Relaxed structures: YAl6

In YAl6, one Y atom in 4 was replaced by Sr, Zr or La. All runs used one cell of 28 atoms, in which the atoms and the lattice relaxed.

YAl6 (P4/nbm), relaxed in HISS:
{"group": "P4/nbm", "origin": 2, "cell": {"a": 5.881, "c": 7.836}, "sites": [["Al", "4g", 0.25, 0.25, 0.1595], ["Al", "8m", 0.072, 0.572, 0.3541], ["Y", "2c", 0.25, 0.75, 0]]}

YAl6 (P4/nbm), relaxed in HSE06:
{"group": "P4/nbm", "origin": 2, "cell": {"a": 5.893, "c": 7.846}, "sites": [["Al", "4g", 0.25, 0.25, 0.1597], ["Al", "8m", 0.0735, 0.5735, 0.3545], ["Y", "2c", 0.25, 0.75, 0]]}

Sr substituting for Y in YAl6 (P4/nbm), 1 in 4, relaxed in r2SCAN:
{"group": "I-4m2", "cell": {"a": 8.333, "c": 15.849}, "sites": [["Al", "8i", 0, 0.1741, 0.1787], ["Al", "8i", 0, 0.1793, 0.6783], ["Al", "8i", 0, 0.3226, 0.3233], ["Al", "8i", 0, 0.3244, 0.8225], ["Al", "16j", 0.2465, 0.2469, 0.0804], ["Sr", "2b", 0, 0, 0.5], ["Y", "2a", 0, 0, 0], ["Y", "4f", 0, 0.5, 0.5007]]}

Sr substituting for Y in YAl6 (P4/nbm), 1 in 4, relaxed in PBEsol:
{"group": "I-4m2", "cell": {"a": 8.293, "c": 15.817}, "sites": [["Al", "8i", 0, 0.1729, 0.1787], ["Al", "8i", 0, 0.1769, 0.6783], ["Al", "8i", 0, 0.3245, 0.3233], ["Al", "8i", 0, 0.3261, 0.8224], ["Al", "16j", 0.2466, 0.2468, 0.0801], ["Sr", "2b", 0, 0, 0.5], ["Y", "2a", 0, 0, 0], ["Y", "4f", 0, 0.5, 0.5007]]}

Sr substituting for Y in YAl6 (P4/nbm), 1 in 4, relaxed in HISS:
{"group": "I-4m2", "cell": {"a": 8.361, "c": 15.808}, "sites": [["Al", "8i", 0, 0.1777, 0.1776], ["Al", "8i", 0, 0.1826, 0.6775], ["Al", "8i", 0, 0.3181, 0.3238], ["Al", "8i", 0, 0.3204, 0.8235], ["Al", "16j", 0.247, 0.2474, 0.0802], ["Sr", "2b", 0, 0, 0.5], ["Y", "2a", 0, 0, 0], ["Y", "4f", 0, 0.5, 0.5005]]}

Sr substituting for Y in YAl6 (P4/nbm), 1 in 4, relaxed in HSE06:
{"group": "I-4m2", "cell": {"a": 8.376, "c": 15.83}, "sites": [["Al", "8i", 0, 0.1761, 0.178], ["Al", "8i", 0, 0.181, 0.6778], ["Al", "8i", 0, 0.3201, 0.3236], ["Al", "8i", 0, 0.3223, 0.8232], ["Al", "16j", 0.2468, 0.2473, 0.0803], ["Sr", "2b", 0, 0, 0.5], ["Y", "2a", 0, 0, 0], ["Y", "4f", 0, 0.5, 0.5006]]}

Zr substituting for Y in YAl6 (P4/nbm), 1 in 4, relaxed in r2SCAN:
{"group": "I-4m2", "cell": {"a": 8.241, "c": 15.607}, "sites": [["Al", "8i", 0, 0.1704, 0.6771], ["Al", "8i", 0, 0.1734, 0.1772], ["Al", "8i", 0, 0.3273, 0.8218], ["Al", "8i", 0, 0.3296, 0.3205], ["Al", "16j", 0.2463, 0.2471, 0.4204], ["Y", "2a", 0, 0, 0], ["Y", "4f", 0, 0.5, 0.0003], ["Zr", "2b", 0, 0, 0.5]]}

Zr substituting for Y in YAl6 (P4/nbm), 1 in 4, relaxed in PBEsol:
{"group": "I-4m2", "cell": {"a": 8.213, "c": 15.581}, "sites": [["Al", "8i", 0, 0.1697, 0.6771], ["Al", "8i", 0, 0.1723, 0.177], ["Al", "8i", 0, 0.3281, 0.822], ["Al", "8i", 0, 0.3302, 0.3206], ["Al", "16j", 0.2463, 0.2471, 0.4206], ["Y", "2a", 0, 0, 0], ["Y", "4f", 0, 0.5, 0.0003], ["Zr", "2b", 0, 0, 0.5]]}

Zr substituting for Y in YAl6 (P4/nbm), 1 in 4, relaxed in HISS:
{"group": "I-4m2", "cell": {"a": 8.274, "c": 15.538}, "sites": [["Al", "8i", 0, 0.1729, 0.6762], ["Al", "8i", 0, 0.1762, 0.1766], ["Al", "8i", 0, 0.3246, 0.8221], ["Al", "8i", 0, 0.3275, 0.3212], ["Al", "16j", 0.2466, 0.2473, 0.4204], ["Y", "2a", 0, 0, 0], ["Y", "4f", 0, 0.5, 0.0002], ["Zr", "2b", 0, 0, 0.5]]}

Zr substituting for Y in YAl6 (P4/nbm), 1 in 4, relaxed in HSE06:
{"group": "I-4m2", "cell": {"a": 8.295, "c": 15.56}, "sites": [["Al", "8i", 0, 0.1717, 0.6763], ["Al", "8i", 0, 0.1748, 0.1767], ["Al", "8i", 0, 0.3257, 0.822], ["Al", "8i", 0, 0.3285, 0.321], ["Al", "16j", 0.2465, 0.2474, 0.4203], ["Y", "2a", 0, 0, 0], ["Y", "4f", 0, 0.5, 0.0002], ["Zr", "2b", 0, 0, 0.5]]}

La substituting for Y in YAl6 (P4/nbm), 1 in 4, relaxed in r2SCAN:
{"group": "I-4m2", "cell": {"a": 8.329, "c": 15.798}, "sites": [["Al", "8i", 0, 0.1748, 0.1787], ["Al", "8i", 0, 0.178, 0.6779], ["Al", "8i", 0, 0.3232, 0.3234], ["Al", "8i", 0, 0.3247, 0.822], ["Al", "16j", 0.2469, 0.2472, 0.9198], ["La", "2b", 0, 0, 0.5], ["Y", "2a", 0, 0, 0], ["Y", "4f", 0, 0.5, 0.5004]]}

La substituting for Y in YAl6 (P4/nbm), 1 in 4, relaxed in PBEsol:
{"group": "I-4m2", "cell": {"a": 8.292, "c": 15.76}, "sites": [["Al", "8i", 0, 0.1734, 0.1787], ["Al", "8i", 0, 0.1759, 0.6779], ["Al", "8i", 0, 0.3247, 0.3234], ["Al", "8i", 0, 0.3262, 0.8219], ["Al", "16j", 0.2469, 0.2475, 0.9201], ["La", "2b", 0, 0, 0.5], ["Y", "2a", 0, 0, 0], ["Y", "4f", 0, 0.5, 0.5003]]}

La substituting for Y in YAl6 (P4/nbm), 1 in 4, relaxed in HISS:
{"group": "I-4m2", "cell": {"a": 8.357, "c": 15.755}, "sites": [["Al", "8i", 0, 0.1779, 0.178], ["Al", "8i", 0, 0.1818, 0.6771], ["Al", "8i", 0, 0.3196, 0.3241], ["Al", "8i", 0, 0.3214, 0.8228], ["Al", "16j", 0.2471, 0.2472, 0.92], ["La", "2b", 0, 0, 0.5], ["Y", "2a", 0, 0, 0], ["Y", "4f", 0, 0.5, 0.5003]]}

La substituting for Y in YAl6 (P4/nbm), 1 in 4, relaxed in HSE06:
{"group": "I-4m2", "cell": {"a": 8.372, "c": 15.772}, "sites": [["Al", "8i", 0, 0.1764, 0.1782], ["Al", "8i", 0, 0.18, 0.6773], ["Al", "8i", 0, 0.3212, 0.3239], ["Al", "8i", 0, 0.3229, 0.8226], ["Al", "16j", 0.2471, 0.2473, 0.9199], ["La", "2b", 0, 0, 0.5], ["Y", "2a", 0, 0, 0], ["Y", "4f", 0, 0.5, 0.5003]]}
